Computed properties of Y2Zr4Pt5Rh (I4/mmm)

This crystal was derived from YHf2Rh3 (P4/mmm) by replacing Hf by Zr, then replacing 83.3% of the Rh by Pt in an ordered pattern.

Method
Structure relaxed by PBEsol in a DFT program. Relaxed separately: the hybrid HSE06 and the machine-learned potential PET-MAD-S 1.6.

Computing times, on virtual CPUs of a shared AMD EPYC server
Method | k-points | One run
PBEsol | 7×7×7 | 59 s on 1 CPU
r2SCAN | 7×7×7 | 57 s on 1 CPU
HSE06 | 7×7×7 | 55 s on 16 CPUs
PET-MAD-S 1.6 | n/a | under 1 s on 1 CPU
PBEsol+DMFT (w2dynamics) | 8×8×8 | not given
One run is the wall time to compute the 12-atom cell from scratch, at fixed geometry with those k-points, plus any analysis of its bands, orbitals and charges, which differs between methods. DMFT's k-points and times are for primitive cells, which can have fewer atoms, and one run covers its bands and all the iterations of its loop.

A machine-learned potential finds that this structure, once disturbed, distorts and gains at least 7 meV per atom. HSE06 tends to make a metal's bands too wide and its moments too large, so a GGA is often nearer to measurement. The density of states is a broadened average over interpolated bands, and can be 20% or more from the value at the Fermi level itself.

Structure
The crystal is tetragonal, I4/mmm (No. 139), with a = 4.719 Å, c = 20.461 Å. Its sites are Y 4d (0, 1/2, 1/4); Pt 2b (0, 0, 1/2), 4e (0, 0, 0.3472), 4e (0, 0, 0.1510); Rh 2a (0, 0, 0); Zr 8g (0, 1/2, 0.0800).

Properties
Formation energy (eV/atom): PBEsol gives −0.979, HSE06 gives −1.146, PET-MAD-S 1.6 gives −1.091
Volume per atom (Å³): PBEsol gives 18.98, HSE06 gives 19.57, PET-MAD-S 1.6 gives 19.57
Bulk modulus (GPa): PBEsol gives 140, PET-MAD-S 1.6 gives 121
Density of states within 0.4 eV of E_F (states/eV per atom): PBEsol gives 0.82, HSE06 gives 0.52
Shear modulus (GPa): PBEsol gives 38, PET-MAD-S 1.6 gives 26
Debye temperature from elasticity (K): PBEsol gives 227, PET-MAD-S 1.6 gives 188

It has no band gap in PBEsol. It has none in HSE06 either. Dynamical mean-field theory (PBEsol+DMFT in w2dynamics; U = 4.5 eV and J = 0.67 eV on Rh d) describes the paramagnet at 600 K. Such results depend on U and J. The paramagnet is a Fermi liquid. It has a mass enhancement of 1.0 and no large unscreened d moment.

Stability
At 0 K, PBEsol finds it unstable, with imaginary vibration at the zone centre (down to 46i cm⁻¹).